Relaxed structures: Sr2HfSnO6

Hydrostatic pressure was applied to Sr2HfSnO6. The atoms and the lattice relaxed at each pressure.

Sr2HfSnO6 (P4/m), unstable to distortion according to a learned potential, relaxed in RPBE (VASP):
{"group": "P4/m", "cell": {"a": 5.818, "c": 4.204}, "sites": [["Hf", "1d", 0.5, 0.5, 0.5], ["O", "1a", 0, 0, 0], ["O", "1c", 0.5, 0.5, 0], ["O", "4k", 0.2041, 0.2965, 0.5], ["Sn", "1b", 0, 0, 0.5], ["Sr", "2e", 0, 0.5, 0]]}

Sr2HfSnO6 (P4/m), at 4 GPa, relaxed in PBEsol (Quantum ESPRESSO):
{"group": "P4/m", "cell": {"a": 5.64, "c": 4.114}, "sites": [["Hf", "1d", 0.5, 0.5, 0.5], ["O", "1a", 0, 0, 0], ["O", "1c", 0.5, 0.5, 0], ["O", "4k", 0.195, 0.3038, 0.5], ["Sn", "1b", 0, 0, 0.5], ["Sr", "2e", 0, 0.5, 0]]}

Sr2HfSnO6 (P4/m), at 4 GPa, relaxed in RPBE (VASP):
{"group": "P4/m", "cell": {"a": 5.758, "c": 4.174}, "sites": [["Hf", "1d", 0.5, 0.5, 0.5], ["O", "1a", 0, 0, 0], ["O", "1c", 0.5, 0.5, 0], ["O", "4k", 0.2011, 0.2991, 0.5], ["Sn", "1b", 0, 0, 0.5], ["Sr", "2e", 0, 0.5, 0]]}

Sr2HfSnO6 (P4/m), at 8 GPa, relaxed in PBEsol (Quantum ESPRESSO):
{"group": "P4/m", "cell": {"a": 5.592, "c": 4.092}, "sites": [["Hf", "1d", 0.5, 0.5, 0.5], ["O", "1a", 0, 0, 0], ["O", "1c", 0.5, 0.5, 0], ["O", "4k", 0.1925, 0.306, 0.5], ["Sn", "1b", 0, 0, 0.5], ["Sr", "2e", 0, 0.5, 0]]}

Sr2HfSnO6 (P4/m), at 8 GPa, relaxed in RPBE (VASP):
{"group": "P4/m", "cell": {"a": 5.705, "c": 4.149}, "sites": [["Hf", "1d", 0.5, 0.5, 0.5], ["O", "1a", 0, 0, 0], ["O", "1c", 0.5, 0.5, 0], ["O", "4k", 0.1987, 0.3012, 0.5], ["Sn", "1b", 0, 0, 0.5], ["Sr", "2e", 0, 0.5, 0]]}

Sr2HfSnO6 (P4/m), at 12 GPa, relaxed in PBEsol (Quantum ESPRESSO):
{"group": "P4/m", "cell": {"a": 5.55, "c": 4.073}, "sites": [["Hf", "1d", 0.5, 0.5, 0.5], ["O", "1a", 0, 0, 0], ["O", "1c", 0.5, 0.5, 0], ["O", "4k", 0.1904, 0.308, 0.5], ["Sn", "1b", 0, 0, 0.5], ["Sr", "2e", 0, 0.5, 0]]}

Sr2HfSnO6 (P4/m), at 12 GPa, relaxed in RPBE (VASP):
{"group": "P4/m", "cell": {"a": 5.656, "c": 4.126}, "sites": [["Hf", "1d", 0.5, 0.5, 0.5], ["O", "1a", 0, 0, 0], ["O", "1c", 0.5, 0.5, 0], ["O", "4k", 0.1962, 0.3034, 0.5], ["Sn", "1b", 0, 0, 0.5], ["Sr", "2e", 0, 0.5, 0]]}
